Relaxed structures: NbAs2

Films of NbAs2 with (100) faces were cut to different thicknesses. Each has the bulk's composition, and bare surfaces. The in-plane lattice was held at the bulk's, and all atoms relaxed.

NbAs2 (C2/m), relaxed in LDA (GPAW):
{"group": "C2/m", "cell": {"a": 9.271, "b": 3.341, "c": 7.715, "beta": 119.39}, "sites": [["As", "4i", 0.0946, 0.5, 0.8915], ["As", "4i", 0.1413, 0, 0.5286], ["Nb", "4i", 0.1569, 0, 0.1956]]}

The (100) surface of NbAs2 (C2/m), 4.0 Å film, relaxed in LDA (GPAW):
6
Lattice="3.3409 0 0 0 7.7149 0 0 0 15.5105" pbc="T T F"
As 1.67 6.851 6.132
As 0 3.148 6.87
Nb 0 0.385 7.648
Nb 1.67 5.055 7.863
As 1.67 2.292 8.641
As 0 6.304 9.378

The (100) surface of NbAs2 (C2/m), 8.1 Å film, relaxed in LDA (GPAW):
12
Lattice="3.3409 0 0 0 7.7149 0 0 0 19.5488" pbc="T T F"
As 1.67 6.568 6.613
As 0 3.38 6.878
Nb 0 0.729 7.053
As 1.67 2.022 8.547
Nb 1.67 4.648 8.491
As 0 6.685 9.001
As 0 4.194 10.548
As 1.67 1.142 11.002
Nb 1.67 6.231 11.058
Nb 0 2.436 12.496
As 0 7.499 12.671
As 1.67 4.311 12.936

The (100) surface of NbAs2 (C2/m), 12.1 Å film, relaxed in LDA (GPAW):
18
Lattice="3.3409 0 0 0 7.7149 0 0 0 23.5872" pbc="T T F"
As 1.67 6.569 6.591
As 0 3.38 6.862
Nb 0 0.724 7.049
Nb 1.67 4.629 8.492
As 1.67 2.006 8.569
As 0 6.67 8.982
As 0 4.161 10.531
As 1.67 1.154 10.933
Nb 1.67 6.222 11.043
Nb 0 2.381 12.544
As 0 7.45 12.654
As 1.67 4.443 13.056
As 1.67 1.933 14.606
As 0 6.598 15.018
Nb 0 3.975 15.095
Nb 1.67 0.165 16.538
As 1.67 5.224 16.726
As 0 2.035 16.996

The (100) surface of NbAs2 (C2/m), 16.2 Å film, relaxed in LDA (GPAW):
24
Lattice="3.3409 0 0 0 7.7149 0 0 0 27.6256" pbc="T T F"
As 1.67 6.577 6.581
As 0 3.386 6.847
Nb 0 0.728 7.05
Nb 1.67 4.631 8.487
As 1.67 2.012 8.575
As 0 6.672 8.979
As 0 4.16 10.526
As 1.67 1.155 10.915
Nb 1.67 6.22 11.039
Nb 0 2.366 12.545
As 0 7.443 12.66
As 1.67 4.43 13.043
As 1.67 1.899 14.583
As 0 6.6 14.965
Nb 0 3.962 15.081
Nb 1.67 0.109 16.586
As 1.67 5.174 16.71
As 0 2.168 17.099
As 0 7.371 18.646
Nb 1.67 1.697 19.139
As 1.67 4.317 19.051
Nb 0 5.6 20.576
As 0 2.943 20.779
As 1.67 7.466 21.044
